Relaxed structures: LaPtSi2

One point defect at a time was put into LaPtSi2: Si vacancy (3-fold site); La vacancy. The perfect cell has 32 atoms. Its lattice was held, and the atoms relaxed.

A neutral Si vacancy (3-fold site) in LaPtSi2 (Cmcm), 32-atom cell, relaxed in r2SCAN:
31
Lattice="-8.7226 0 0 4.3613 0 -8.5368 2.1807 -8.4578 4.2684" pbc="T T T"
Si -2.181 -0.603 -7.47
Pt 4.359 -5.379 -5.351
Si -2.18 -4.235 -5.36
Pt -0.004 -5.401 -5.334
Si 2.173 -4.241 -5.277
La -4.413 -1.806 -5.332
La 0.048 -1.793 -5.326
Si -2.184 -0.614 -3.284
La -2.222 -6.666 -3.215
La 2.222 -6.666 -3.187
Si -4.361 -4.205 -3.201
Si 0 -4.215 -3.201
Pt -2.177 -3.056 -3.24
Pt 2.177 -3.056 -3.162
Si -6.539 -0.614 -3.119
Si -0.014 -7.816 -1.104
Pt -4.359 -5.379 -1.052
Pt 0.004 -5.401 -1.069
Si -2.173 -4.241 -1.126
La -4.31 -1.806 -1.071
La -0.048 -1.793 -1.077
Si 2.18 -4.235 -1.043
Si 4.361 -7.839 -0.934
La -2.181 -6.693 1.067
La 2.181 -6.684 1.067
Si -4.414 -4.199 1.082
Si 0.052 -4.199 1.052
Pt -2.181 -3.216 1.067
Pt -6.542 -3.014 1.067
Si 0.001 -7.839 3.068
Si -4.347 -7.816 3.238

A neutral Si vacancy (3-fold site) in LaPtSi2 (Cmcm), 32-atom cell, relaxed in PBEsol:
31
Lattice="-8.6283 0 0 4.3142 0 -8.4935 2.1571 -8.3826 4.2467" pbc="T T T"
Si -2.157 -0.591 -7.432
Pt 0.002 -5.36 -5.313
Pt 4.307 -5.348 -5.324
Si -2.158 -4.201 -5.33
Si 2.152 -4.195 -5.268
La -4.354 -1.783 -5.303
La 0.037 -1.773 -5.297
La -2.188 -6.606 -3.198
La 2.188 -6.606 -3.172
Si -4.314 -4.173 -3.185
Si 0 -4.182 -3.185
Pt -2.154 -3.025 -3.218
Pt 2.154 -3.025 -3.152
Si -2.163 -0.606 -3.248
Si -6.465 -0.606 -3.122
Si -0.014 -7.758 -1.088
Pt -0.002 -5.36 -1.057
Si -2.152 -4.195 -1.102
La -4.275 -1.783 -1.067
La -0.037 -1.773 -1.073
Si 4.311 -7.783 -0.963
Pt -4.307 -5.348 -1.047
Si 2.158 -4.201 -1.04
La -2.157 -6.637 1.062
La 2.157 -6.624 1.062
Si -4.352 -4.159 1.07
Si 0.038 -4.159 1.053
Pt -2.157 -3.128 1.062
Pt -6.471 -2.986 1.062
Si 0.003 -7.783 3.087
Si -4.3 -7.758 3.211

A neutral La vacancy in LaPtSi2 (Cmcm), 32-atom cell, relaxed in r2SCAN:
31
Lattice="-8.7226 0 0 4.3613 0 -8.5368 2.1807 -8.4578 4.2684" pbc="T T T"
Si -2.181 -0.619 -7.47
Si 2.181 -0.578 -7.47
Si 2.18 -4.289 -5.413
Pt 0 -5.406 -5.334
Pt 4.361 -5.397 -5.343
Si -2.181 -4.233 -5.335
La -4.366 -1.787 -5.313
La 0.005 -1.796 -5.349
La -2.18 -6.651 -3.179
La 2.18 -6.651 -3.223
Si -4.361 -4.22 -3.201
Si 0 -4.216 -3.201
Pt -2.176 -3.072 -3.184
Pt 2.176 -3.072 -3.219
Si -6.564 -0.636 -3.209
Si -2.159 -0.636 -3.193
Si 0.018 -7.829 -1.059
Si 4.35 -7.812 -1.061
Pt -4.361 -5.397 -1.06
Pt 0 -5.406 -1.069
Si 2.181 -4.233 -1.068
La -4.357 -1.787 -1.09
La -0.005 -1.796 -1.054
Si -2.18 -4.289 -0.99
La 2.181 -6.648 1.067
Si -4.301 -4.254 1.069
Si -0.061 -4.254 1.065
Pt -6.542 -3.058 1.067
Pt -2.181 -2.989 1.067
Si -4.379 -7.829 3.193
Si 0.012 -7.812 3.195

A neutral La vacancy in LaPtSi2 (Cmcm), 32-atom cell, relaxed in PBEsol:
31
Lattice="-8.6283 0 0 4.3142 0 -8.4935 2.1571 -8.3826 4.2467" pbc="T T T"
Si -2.157 -0.606 -7.432
Si 2.157 -0.567 -7.432
Si 2.156 -4.245 -5.375
Pt -0.001 -5.368 -5.307
Pt 4.315 -5.358 -5.316
Si -2.157 -4.195 -5.309
La -4.319 -1.772 -5.289
La 0.006 -1.777 -5.322
La -2.157 -6.593 -3.168
La 2.157 -6.593 -3.202
Si -4.314 -4.184 -3.185
Si 0 -4.18 -3.185
Pt -2.152 -3.036 -3.17
Pt 2.152 -3.036 -3.2
Si -6.49 -0.625 -3.191
Si -2.139 -0.625 -3.179
Si 0.021 -7.769 -1.056
Si 4.3 -7.753 -1.055
Pt -4.315 -5.358 -1.054
Pt 0.001 -5.368 -1.063
Si 2.157 -4.195 -1.061
La -4.309 -1.772 -1.081
Si -2.156 -4.245 -0.995
La -0.006 -1.777 -1.048
La 2.157 -6.589 1.062
Si -4.267 -4.21 1.065
Si -0.048 -4.21 1.059
Pt -6.471 -3.019 1.062
Pt -2.157 -2.957 1.062
Si -4.335 -7.769 3.179
Si 0.014 -7.753 3.179
